Relaxed structures: CdInAlSe3Te

In CdInAlSe3Te, every In atom was replaced by Sc, Ga or Lu. Each began in the structure of CdInAlSe3Te, and the atoms and the lattice relaxed within its symmetry.

CdScAlSe3Te (P1), relaxed in PBEsol (our DFT code):
7
Lattice="5.8015 -0.0244 0.0252 -0.1178 -0.0345 -5.8292 -2.8308 5.8852 2.8304" pbc="T T T"
Se 4.04 1.472 -4.405
Al 2.761 -0.005 -3
Sc -0.186 2.802 -2.875
Se 1.589 1.505 -1.539
Se -1.515 4.388 -1.365
Cd 5.794 -0.023 -0.003
Te 1.493 4.214 1.114

CdGaAlSe3Te (P1), relaxed in vdW-DF3-opt2 (Quantum ESPRESSO):
7
Lattice="5.8304 -0.0074 0.018 -0.1108 -0.0025 -5.9079 -2.8305 5.5646 2.8385" pbc="T T T"
Se 4.108 1.503 -4.401
Al 2.763 0.012 -3.045
Ga -0.128 2.726 -2.993
Se 1.515 1.512 -1.619
Se -1.489 4.039 -1.429
Cd 0.007 0.006 -0.003
Te 1.499 3.938 1.133

CdLuAlSe3Te (P1), relaxed in PBEsol (our DFT code):
7
Lattice="5.8207 -0.0408 0.0161 -0.109 -0.0309 -5.827 -2.8615 6.0691 2.8313" pbc="T T T"
Se 4.023 1.455 -4.45
Al 2.772 -0.01 -3.005
Lu -0.191 2.89 -2.855
Se 1.65 1.498 -1.502
Se -1.571 4.581 -1.334
Cd 5.815 -0.038 -0.021
Te 1.502 4.383 1.069

CdGaAlSe3Te (P1), held on the lattice of CdInAlSe3Te, relaxed in r2SCAN (our DFT code):
7
Lattice="5.887 0.0001 0.0018 -0.0954 0.0088 -5.9652 -2.859 5.831 2.8639" pbc="T T T"
Se 4.219 1.519 -4.372
Al 2.802 0.029 -3.077
Ga -0.111 2.862 -3.026
Se 1.464 1.517 -1.704
Se -1.403 4.326 -1.531
Cd 5.881 0.009 -0.007
Te 1.442 4.189 1.193

CdGaAlSe3Te (P1), held on the lattice of CdInAlSe3Te, relaxed in PBEsol (our DFT code):
7
Lattice="5.7986 0 0 -0.0922 0.0054 -5.868 -2.817 5.7872 2.8214" pbc="T T T"
Se 4.129 1.533 -4.351
Al 2.762 0.024 -3.027
Ga -0.11 2.84 -2.976
Se 1.474 1.533 -1.627
Se -1.433 4.261 -1.471
Cd 5.793 0.01 -0.009
Te 1.468 4.129 1.145
